Relaxed structures from a DFT study of S on O's site in HfSiO4 (I41/amd)

They can include metastable forms and reference structures, such as a clean host or a free molecule. Learned potentials proposed many of the starting structures, and made any amorphous part.

A periodic cell (Hf16O63SSi16, charge +1, atomic moments summing to 0.7 μB), relaxed in r2SCAN:
96
Lattice="6.5812 -6.5812 5.9708 6.5812 6.5812 5.9708 -6.5812 -6.5812 5.9708" pbc="T T T"
O -1.223 -1.816 2.651
O 1.231 -1.746 2.669
Si -0.012 -1.674 3.724
Hf 3.303 1.642 3.749
O 3.278 -0.44 4.127
O 3.322 -2.883 4.155
O -0.023 -0.406 4.747
O 0.019 -2.865 4.835
Si 3.292 -1.651 5.219
Hf 0.025 -4.937 5.253
O 2.129 -4.952 5.642
O -4.477 -4.864 5.577
O 4.522 1.619 5.634
O -2.053 -4.957 5.662
O 4.59 -4.98 5.672
O 2.083 1.607 5.665
O 2.073 -1.644 6.294
O 4.512 -1.639 6.296
Hf 6.542 4.605 6.641
Si 3.344 -4.953 6.727
Si -3.301 -4.932 6.705
Hf 0.001 -1.665 6.704
Hf 6.579 -1.629 6.69
Si 3.308 1.617 6.726
O 0.021 -6.16 7.122
O 0.017 -3.73 7.137
O 6.55 -3.627 7.125
O 6.591 0.356 7.148
O 6.599 2.704 7.126
S 6.795 -6.25 7.274
O -3.429 -6.162 7.774
O 3.364 -6.165 7.816
O -3.289 -3.732 7.8
O 3.307 -3.729 7.795
O 3.324 0.407 7.807
O 3.31 2.84 7.796
Hf -3.29 -8.257 8.205
Hf 3.297 -8.251 8.217
Si 0.003 -4.951 8.203
Hf 3.289 -1.658 8.212
Si 6.597 1.534 8.252
Si 6.566 -4.565 8.406
O -1.222 -8.223 8.603
O 1.221 -8.235 8.607
O -1.219 -1.674 8.597
O 1.217 -1.67 8.609
O 7.798 -1.666 8.643
O 5.36 -1.649 8.643
O -1.227 -4.99 9.265
O 1.212 -4.969 9.289
O 5.382 1.608 9.311
O 7.816 1.607 9.31
O 5.331 -4.721 9.396
O 7.812 -4.701 9.395
Si -0.001 -8.241 9.667
Hf 3.268 -4.94 9.725
Si -0.006 -1.665 9.674
Si 6.579 -1.626 9.719
Hf 3.321 1.637 9.697
Hf 9.882 1.622 9.71
O 3.282 -9.45 10.105
O 3.307 -7.018 10.114
O 3.262 -2.871 10.115
O 9.896 -2.878 10.12
O 3.262 -0.431 10.131
O 9.895 -0.442 10.121
O -0.001 -9.451 10.743
O -0.025 -2.937 10.723
O 0 -7.035 10.758
O 6.567 -2.827 10.826
O -0.013 -0.461 10.75
O 6.588 -0.41 10.791
Hf 0.052 -11.487 11.067
Si 3.292 -8.238 11.191
Hf -0.001 -5.023 11.162
Si 3.266 -1.658 11.195
Si 9.868 -1.66 11.192
Hf 6.574 -4.924 11.261
O 2.056 -4.964 11.614
O 4.492 -4.958 11.641
O 2.07 -8.236 12.268
O 4.508 -8.244 12.267
O 2.036 -1.724 12.263
O 11.098 -1.696 12.263
O 4.479 -1.637 12.282
O 8.662 -1.644 12.277
Si 3.27 -4.961 12.703
Hf 6.579 -1.639 12.676
O 6.578 -6.172 13.087
O 6.582 -3.728 13.102
O 3.272 -6.175 13.78
O 3.27 -3.742 13.78
Hf 3.291 -8.244 14.179
Si 6.584 -4.957 14.157
O 7.814 -4.958 15.218
O 5.37 -4.946 15.234

A periodic cell (Hf16O63SSi16, charge +4), relaxed in r2SCAN:
96
Lattice="6.5812 -6.5812 5.9708 6.5812 6.5812 5.9708 -6.5812 -6.5812 5.9708" pbc="T T T"
S 1.032 0.641 1.342
O -1.19 -1.587 2.605
O 1.211 -1.717 2.664
Si -0.011 -1.67 3.737
Hf 3.436 1.647 3.733
O 3.301 -2.866 4.149
O 3.225 -0.422 4.12
O -0.059 -2.891 4.797
O 0.028 -0.452 4.834
Hf 0.003 -4.917 5.207
Si 3.258 -1.635 5.217
O -2.172 -4.913 5.516
O 2.022 1.649 5.491
O 2.038 -4.915 5.641
O 4.485 1.656 5.605
O 4.471 -4.979 5.651
O -4.732 -5.078 6.176
O 2.044 -1.677 6.308
O 4.483 -1.58 6.279
Hf 6.57 -1.512 6.64
Si 3.22 1.653 6.626
Si 3.244 -4.939 6.731
Hf 6.565 4.763 6.711
Si -3.098 -4.925 6.796
Hf -0.007 -1.662 6.766
O -0.04 -6.098 7.128
O -0.045 -3.7 7.117
O 6.587 0.472 7.072
O 6.582 2.835 7.121
O 6.326 -3.558 7.161
O 3.205 0.448 7.728
O 3.251 2.858 7.726
O -3.032 -6.16 7.824
O 3.224 -6.162 7.791
O -3.158 -3.699 7.817
O 3.323 -3.722 7.802
Hf -3.275 -8.282 8.22
Hf 3.288 -8.213 8.198
Si 0.021 -4.886 8.211
Hf 3.255 -1.643 8.189
Si 6.6 1.62 8.198
O 7.811 -1.489 8.525
O -1.209 -8.219 8.636
O 1.216 -8.182 8.627
O 5.345 -1.522 8.589
O 7.781 -5.057 8.668
Si 6.349 -4.075 8.663
O -1.21 -1.557 8.67
O 1.208 -1.599 8.661
O 5.333 -5.101 9.313
O -1.165 -4.888 9.322
O 1.227 -4.893 9.279
O 5.378 1.593 9.25
O 7.779 1.606 9.304
Hf 3.348 1.636 9.529
Si 6.61 -1.54 9.59
Si 0.008 -8.175 9.703
Hf 3.244 -4.958 9.715
Hf 9.832 1.639 9.696
Si 0.004 -1.551 9.756
O 3.286 -9.486 10.091
O 3.305 -7.032 10.11
O 6.674 -3.179 10.061
O 3.346 -2.856 10.084
O 9.82 -2.862 10.089
O 3.255 -0.39 10.126
O 9.856 -0.421 10.124
O 0.005 -9.384 10.785
O 0 -6.953 10.753
O -0.01 -2.817 10.794
O 6.592 -0.568 10.851
O 0.007 -0.358 10.911
Hf -0.182 -11.375 11.132
Si 3.303 -8.258 11.18
Hf 0.017 -4.906 11.174
Si 9.844 -1.652 11.187
Si 3.323 -1.649 11.177
Hf 6.477 -5.097 11.362
O 2.065 -4.924 11.598
O 4.489 -4.922 11.647
O 2.075 -8.283 12.244
O 4.565 -1.704 12.242
O 4.52 -8.215 12.273
O 2.109 -1.688 12.275
O 8.61 -1.688 12.254
O 11.072 -1.653 12.27
Si 3.254 -4.929 12.702
Hf 6.584 -1.547 12.805
O 6.613 -3.693 13.046
O 6.599 -6.123 13.167
O 3.281 -6.14 13.774
O 3.256 -3.727 13.788
Hf 3.321 -8.18 14.166
Si 6.611 -4.861 14.211
O 5.359 -4.853 15.256
O 7.792 -4.866 15.351

A periodic cell (Hf42O167SSi42), relaxed in r2SCAN:
252
Lattice="-13.1625 0 5.9708 -6.5812 -13.1625 0 3.2906 3.2906 14.927" pbc="T T T"
O -4.507 -8.205 0.334
Si -3.289 -4.947 0.745
S -6.601 -12.784 1.231
O -6.579 -10.132 1.195
O -9.814 -12.731 1.822
O -3.287 -6.161 1.827
O -3.297 -3.735 1.83
Si -6.58 -4.9 2.249
Hf -3.272 -1.658 2.237
Si -6.583 -11.185 2.406
O -7.801 -8.175 2.681
O -5.36 -8.175 2.682
O -1.228 -1.812 2.665
O -5.354 -1.636 2.654
O -11.942 -11.524 3.318
O -7.799 -4.915 3.321
O -5.365 -4.917 3.325
O -7.812 -11.264 3.447
O -5.354 -11.271 3.444
Hf -9.869 -4.943 3.728
Hf -3.296 -4.934 3.736
Si -6.573 -1.642 3.729
Hf -9.878 -11.507 3.751
Si -6.581 -8.174 3.758
O -9.859 -2.872 4.131
O -3.262 -0.428 4.138
O -9.898 -9.438 4.154
O -9.88 -7.009 4.153
O -3.286 -7.004 4.154
O -3.309 -2.865 4.153
O -0.002 -0.413 4.75
O -13.164 -9.476 4.808
O -13.162 -7.056 4.805
O -6.583 -6.962 4.833
O -6.581 -2.854 4.813
O -6.579 -0.43 4.813
O -6.58 -9.373 4.868
Hf -13.173 -11.538 5.232
Si -9.88 -8.225 5.234
Hf -13.163 -5.027 5.2
Hf -6.584 -4.917 5.238
Si -9.87 -1.663 5.218
Si -3.289 -1.642 5.223
Hf -6.584 -11.483 5.281
O -17.663 -11.458 5.591
O -11.098 -11.526 5.644
O -11.095 -4.957 5.637
O -8.661 -4.935 5.64
O -4.509 -4.931 5.642
O -2.074 -4.931 5.641
O -15.243 -11.536 5.651
O -8.666 -11.534 5.675
O -15.238 -8.246 6.304
O -11.095 -8.24 6.313
O -8.665 -8.222 6.315
O -4.501 -8.219 6.314
O -11.089 -1.736 6.289
O -8.66 -1.641 6.304
O -4.507 -1.635 6.303
O -2.075 -1.641 6.304
Si -16.481 -11.515 6.713
Si -9.89 -11.525 6.734
Hf -13.167 -8.282 6.721
Hf -6.584 -8.209 6.73
Si -9.877 -4.948 6.718
Si -3.291 -4.933 6.718
Hf -13.158 -1.926 6.657
Hf -6.584 -1.649 6.72
O -13.166 -10.329 7.137
O -6.585 -10.302 7.147
O -13.165 -6.247 7.141
O -6.584 -6.145 7.143
O -13.163 -3.873 7.112
O -6.585 -3.715 7.137
O -6.585 0.411 7.139
O -0.002 0.422 7.13
O -16.47 -10.302 7.8
O -9.885 -10.306 7.81
O -9.878 -6.164 7.799
O -3.289 -6.15 7.794
O -9.869 -3.737 7.804
O -3.292 -3.717 7.799
O -9.932 0.429 7.795
O -3.312 0.425 7.813
Si -13.168 -11.539 8.221
Hf -16.456 -8.228 8.218
Hf -9.876 -8.233 8.219
Hf -3.289 -8.229 8.203
Si -13.164 -5.051 8.232
Si -6.583 -4.931 8.218
Hf -9.888 -1.66 8.209
Hf -3.294 -1.645 8.212
Si -0.002 1.634 8.217
O -14.383 -8.255 8.632
O -11.947 -8.258 8.636
O -7.799 -8.231 8.628
O -5.365 -8.229 8.626
O -11.935 -1.808 8.633
O -5.37 -1.652 8.624
O -7.807 -1.647 8.626
O -1.218 -1.649 8.619
O -14.388 -11.53 9.293
O -11.953 -11.528 9.3
O -14.38 -4.982 9.299
O -11.947 -4.985 9.299
O -7.798 -4.937 9.296
O -5.364 -4.931 9.292
O -1.219 1.633 9.293
O 1.219 1.633 9.286
Hf -16.452 -11.508 9.723
Si -13.166 -8.247 9.711
Si -6.581 -8.231 9.706
Hf -9.869 -4.941 9.706
Hf -3.29 -4.932 9.696
Si -13.163 -1.684 9.692
Si -6.589 -1.65 9.702
Si -0.001 -1.654 9.697
Hf -3.294 1.644 9.71
O -16.433 -9.438 10.128
O -9.867 -9.447 10.125
O -9.87 -7.014 10.12
O -3.289 -7.009 10.096
O -9.856 -2.871 10.124
O -3.291 -2.858 10.115
O -9.901 -0.431 10.108
O -3.291 -0.427 10.117
O -13.167 -9.459 10.794
O -6.581 -9.45 10.783
O -13.165 -7.027 10.788
O -6.584 -7.013 10.784
O -13.161 -2.868 10.816
O -6.586 -2.864 10.784
O -6.586 -0.433 10.782
O 0.003 -0.439 10.777
Si -16.448 -8.22 11.202
Si -9.87 -8.229 11.201
Si -3.29 -8.231 11.162
Hf -13.164 -4.946 11.21
Hf -6.583 -4.937 11.197
Si -9.876 -1.646 11.193
Si -3.292 -1.642 11.195
Hf -6.577 1.637 11.203
Hf 0.004 1.637 11.192
O -17.663 -11.54 11.644
O -15.231 -11.527 11.612
O -11.089 -4.941 11.611
O -8.656 -4.944 11.609
O -4.507 -4.919 11.601
O -2.073 -4.921 11.599
O -4.504 1.646 11.612
O -2.07 1.65 11.609
O 2.076 1.605 11.586
O -4.508 -8.22 12.238
O -15.234 -8.225 12.284
O -11.086 -8.228 12.279
O -8.655 -8.226 12.282
O -11.091 -1.644 12.274
O -8.659 -1.638 12.272
O -4.509 -1.635 12.273
O -2.074 -1.639 12.272
Hf -13.159 -8.235 12.693
Hf -6.585 -8.224 12.689
Si -9.871 -4.942 12.687
Si -3.289 -4.902 12.675
Hf -13.164 -1.654 12.681
Hf -0.004 -1.655 12.68
Hf -6.583 -1.648 12.685
Si -9.858 1.634 12.701
Si -3.285 1.654 12.687
O -13.156 -10.307 13.105
O -6.559 -10.307 13.104
O -13.161 -6.157 13.102
O -6.585 -6.143 13.094
O -13.162 -3.725 13.112
O -6.58 -3.717 13.1
O -6.576 0.424 13.102
O -0.01 0.418 13.086
O -16.441 -10.308 13.771
O -9.867 -10.294 13.768
O -9.87 -6.157 13.768
O -3.29 -6.111 13.755
O -9.87 -3.725 13.763
O -3.289 -3.684 13.754
O -9.852 0.42 13.782
O -3.283 0.439 13.766
Hf -3.291 -8.172 14.076
Hf -9.866 -8.227 14.187
Si -13.161 -4.943 14.185
Si -6.58 -4.932 14.181
Hf -9.872 -1.656 14.178
Hf -3.289 -1.618 14.178
Si -6.572 1.64 14.183
Si 0.004 1.628 14.172
O -5.375 -8.16 14.543
O -14.375 -8.232 14.595
O -11.942 -8.231 14.596
O -7.794 -8.239 14.606
O -11.946 -1.653 14.589
O -7.796 -1.656 14.591
O -5.362 -1.642 14.594
O -1.213 -1.643 14.591
O 1.222 1.551 15.244
O -14.379 -4.945 15.261
O -11.944 -4.945 15.262
O -7.796 -4.94 15.26
O -5.363 -4.914 15.261
O -7.789 1.638 15.258
O -5.356 1.642 15.261
O -1.207 1.654 15.259
Si -13.159 -8.233 15.674
Si -6.556 -8.221 15.667
Hf -9.868 -4.947 15.668
Hf -3.289 -4.851 15.662
Si -6.58 -1.651 15.671
Hf -9.865 1.628 15.669
Hf -3.281 1.659 15.673
O -16.452 -9.456 16.073
O -9.871 -9.442 16.089
O -9.871 -7.015 16.09
O -9.871 -2.881 16.076
O -3.289 -2.816 16.088
O -9.871 -0.451 16.085
O -3.285 -0.401 16.09
O -13.166 -2.87 16.748
O -6.584 -0.435 16.748
O -13.159 -9.45 16.754
O -13.158 -7.016 16.753
O -6.566 -7.008 16.754
O -6.578 -2.865 16.754
Si -9.87 -8.229 17.17
Hf -13.161 -4.943 17.165
Hf -6.576 -4.937 17.172
Si -9.872 -1.67 17.158
Hf -6.576 1.638 17.162
O -11.087 -4.957 17.574
O -8.653 -4.955 17.575
O -8.65 1.605 17.557
O -4.501 1.652 17.58
O -15.234 -8.221 18.208
O -11.089 -1.687 18.238
O -8.656 -1.686 18.239
O -11.087 -8.236 18.25
Si -9.87 -4.976 18.648
Si -9.868 1.617 18.634
Hf -13.158 -8.228 18.659
O -13.159 -6.15 19.065
O -13.161 -3.724 19.069
O -6.597 2.855 19.076
O -9.869 0.358 19.689
O -9.868 2.834 19.681
Si -13.163 -4.939 20.152
O -11.943 -1.669 20.561

A periodic cell (Hf42O167SSi42, charge +2), relaxed in r2SCAN:
252
Lattice="-13.1625 0 5.9708 -6.5812 -13.1625 0 3.2906 3.2906 14.927" pbc="T T T"
O -4.521 -8.24 0.34
Si -3.279 -4.942 0.742
O -6.668 -10.156 1.149
O -9.856 -12.731 1.822
O -3.292 -6.156 1.825
O -3.257 -3.719 1.818
Si -6.572 -4.886 2.25
Hf -3.282 -1.645 2.235
Si -6.521 -11.105 2.419
O -1.144 -1.566 2.585
O -7.803 -8.171 2.666
O -5.373 -8.213 2.676
O -5.35 -1.631 2.656
O -11.93 -11.52 3.327
O -7.775 -11.469 3.326
O -7.79 -4.912 3.322
O -5.352 -4.9 3.32
O -5.321 -11.167 3.482
Hf -9.87 -11.512 3.736
Hf -9.861 -4.944 3.733
Hf -3.286 -4.932 3.738
Si -6.573 -1.635 3.729
Si -6.594 -8.176 3.756
O -9.865 -9.449 4.144
O -9.884 -7.016 4.149
O -3.298 -7.002 4.145
O -9.842 -2.86 4.125
O -3.248 -2.846 4.127
O -3.263 -0.422 4.135
O -13.184 -9.488 4.804
O -6.648 -9.391 4.848
O -13.167 -7.063 4.806
O -6.571 -6.967 4.829
O -6.573 -2.846 4.814
O -6.585 -0.417 4.81
O 0.067 -0.395 4.77
Hf -13.15 -11.537 5.244
Si -9.876 -8.234 5.228
Hf -13.157 -5.027 5.191
Hf -6.574 -4.915 5.235
Si -9.853 -1.655 5.214
Si -3.27 -1.637 5.221
Hf -6.564 -11.49 5.303
O -15.434 -11.534 5.577
O -11.098 -11.526 5.641
O -8.659 -11.522 5.634
O -11.09 -4.949 5.64
O -8.653 -4.942 5.635
O -4.499 -4.919 5.636
O -2.07 -4.937 5.634
O -17.988 -11.866 6.141
O -15.251 -8.265 6.301
O -11.101 -8.261 6.297
O -8.667 -8.215 6.315
O -4.511 -8.231 6.305
O -11.076 -1.73 6.287
O -8.646 -1.641 6.304
O -4.497 -1.64 6.289
O -2.059 -1.627 6.303
Si -9.87 -11.524 6.719
Hf -13.17 -8.274 6.718
Hf -6.589 -8.207 6.731
Si -9.866 -4.961 6.715
Si -3.284 -4.931 6.716
Hf -13.163 -1.907 6.652
Hf -6.567 -1.657 6.719
Si -16.409 -11.576 6.84
O -13.209 -10.34 7.12
O -6.573 -10.301 7.146
O -13.157 -6.229 7.128
O -6.576 -6.146 7.137
O -13.17 -3.842 7.115
O -6.576 -3.718 7.134
O -6.626 0.422 7.129
O 0.007 0.43 7.136
S -19.026 -12.705 7.181
O -16.467 -10.313 7.816
O -9.866 -10.308 7.793
O -9.877 -6.175 7.793
O -3.292 -6.148 7.796
O -9.847 -3.753 7.805
O -3.28 -3.713 7.794
O -3.288 0.425 7.794
O -9.762 0.387 7.896
Si -13.166 -11.536 8.226
Hf -16.453 -8.215 8.223
Hf -9.873 -8.241 8.207
Hf -3.288 -8.223 8.204
Si -13.156 -5.038 8.226
Si -6.576 -4.935 8.217
Hf -9.832 -1.717 8.243
Hf -3.276 -1.641 8.209
Si 0.011 1.641 8.226
O -11.951 -8.267 8.619
O -14.384 -8.246 8.619
O -7.794 -8.23 8.62
O -5.352 -8.224 8.635
O -11.901 -1.812 8.64
O -7.778 -1.669 8.633
O -5.352 -1.639 8.616
O -1.205 -1.648 8.62
O -14.367 -11.51 9.322
O -11.937 -11.529 9.281
O -14.376 -4.974 9.287
O -11.938 -4.974 9.289
O -7.791 -4.941 9.295
O -5.358 -4.935 9.292
O -1.208 1.637 9.295
O 1.23 1.642 9.296
Si -13.166 -8.246 9.7
Si -6.579 -8.229 9.699
Hf -9.86 -4.961 9.707
Hf -3.288 -4.923 9.69
Si -13.125 -1.648 9.697
Si -6.558 -1.65 9.708
Si 0.009 -1.648 9.702
Hf -3.28 1.642 9.697
Hf -16.406 -11.508 9.808
O -9.869 -9.454 10.11
O -16.407 -9.43 10.131
O -9.875 -7.022 10.108
O -3.245 -7.001 10.119
O -9.831 -2.881 10.132
O -3.283 -2.855 10.112
O -9.899 -0.44 10.148
O -3.279 -0.424 10.112
O -13.164 -9.454 10.788
O -6.587 -9.443 10.783
O -13.164 -7.022 10.773
O -6.592 -7.016 10.784
O -13.201 -2.855 10.783
O -6.562 -2.864 10.787
O -6.57 -0.43 10.783
O 0.01 -0.437 10.787
Si -16.451 -8.213 11.203
Si -9.886 -8.237 11.183
Si -3.246 -8.219 11.184
Hf -13.16 -4.942 11.197
Hf -6.579 -4.934 11.194
Si -9.866 -1.663 11.215
Si -3.282 -1.638 11.192
Hf -6.553 1.638 11.213
Hf 0.007 1.635 11.192
O -15.219 -11.522 11.639
O -8.65 -4.957 11.61
O -11.085 -4.937 11.603
O -4.504 -4.915 11.599
O -2.069 -4.91 11.595
O -4.493 1.648 11.603
O 2.08 1.637 11.603
O -2.061 1.651 11.606
O -17.647 -11.534 11.669
O -4.509 -8.202 12.232
O -15.239 -8.21 12.284
O -11.093 -8.232 12.265
O -8.669 -8.229 12.265
O -11.084 -1.675 12.289
O -8.647 -1.648 12.286
O -4.496 -1.631 12.275
O -2.066 -1.639 12.274
Hf -13.166 -8.232 12.668
Hf -6.634 -8.232 12.656
Si -9.87 -4.942 12.684
Si -3.286 -4.888 12.666
Hf -13.152 -1.652 12.691
Hf 0.003 -1.66 12.688
Hf -6.574 -1.649 12.689
Si -9.845 1.637 12.734
Si -3.277 1.658 12.68
O -13.151 -10.304 13.105
O -6.572 -10.299 13.099
O -13.157 -6.155 13.091
O -6.565 -6.167 13.108
O -13.157 -3.722 13.095
O -6.582 -3.727 13.094
O -6.567 0.424 13.104
O 0.01 0.421 13.098
O -3.288 -6.117 13.736
O -16.432 -10.302 13.796
O -9.862 -10.292 13.762
O -9.875 -6.159 13.763
O -9.864 -3.73 13.767
O -3.284 -3.688 13.764
O -9.844 0.418 13.8
O -3.276 0.446 13.764
Hf -3.452 -8.13 14.038
Hf -9.88 -8.224 14.168
Si -13.157 -4.939 14.172
Si -6.581 -4.938 14.177
Hf -9.861 -1.659 14.188
Hf -3.283 -1.604 14.172
Si -6.569 1.641 14.182
Si 0.008 1.64 14.171
O -14.376 -8.228 14.576
O -11.936 -8.23 14.572
O -7.804 -8.225 14.584
O -5.379 -8.246 14.593
O -11.937 -1.65 14.598
O -7.787 -1.659 14.595
O -5.352 -1.646 14.594
O -1.206 -1.643 14.59
O 1.238 1.624 15.244
O -14.371 -4.937 15.255
O -11.944 -4.937 15.255
O -7.794 -4.943 15.261
O -5.362 -4.913 15.255
O -7.781 1.637 15.269
O -5.352 1.642 15.261
O -1.196 1.652 15.265
Si -13.154 -8.231 15.631
Si -6.605 -8.224 15.675
Hf -9.87 -4.943 15.661
Hf -3.301 -4.82 15.667
Si -6.571 -1.654 15.67
Hf -9.859 1.633 15.689
Hf -3.28 1.661 15.665
O -16.408 -9.445 16.105
O -9.854 -9.44 16.082
O -9.862 -7.012 16.082
O -9.866 -2.88 16.084
O -3.277 -2.808 16.093
O -9.861 -0.442 16.1
O -3.281 -0.393 16.086
O -13.143 -9.444 16.724
O -13.141 -7.022 16.727
O -6.572 -7.008 16.748
O -13.159 -2.867 16.753
O -6.572 -2.864 16.758
O -6.576 -0.438 16.751
Hf -13.169 -4.924 17.149
Si -9.835 -8.226 17.155
Hf -6.586 -4.928 17.169
Si -9.864 -1.667 17.164
Hf -6.574 1.616 17.155
O -11.103 -4.974 17.579
O -8.66 -4.963 17.578
O -8.644 1.634 17.586
O -4.501 1.667 17.58
O -11.056 -8.237 18.239
O -11.081 -1.688 18.244
O -8.65 -1.681 18.248
O -15.224 -8.211 18.306
Hf -13.082 -8.246 18.518
Si -9.881 -4.982 18.647
Si -9.87 1.643 18.651
O -13.233 -6.219 19.092
O -13.163 -3.759 19.065
O -6.615 2.879 19.078
O -9.874 0.383 19.706
O -9.902 2.859 19.73
Si -13.179 -4.974 20.149
O -11.935 -1.675 20.558
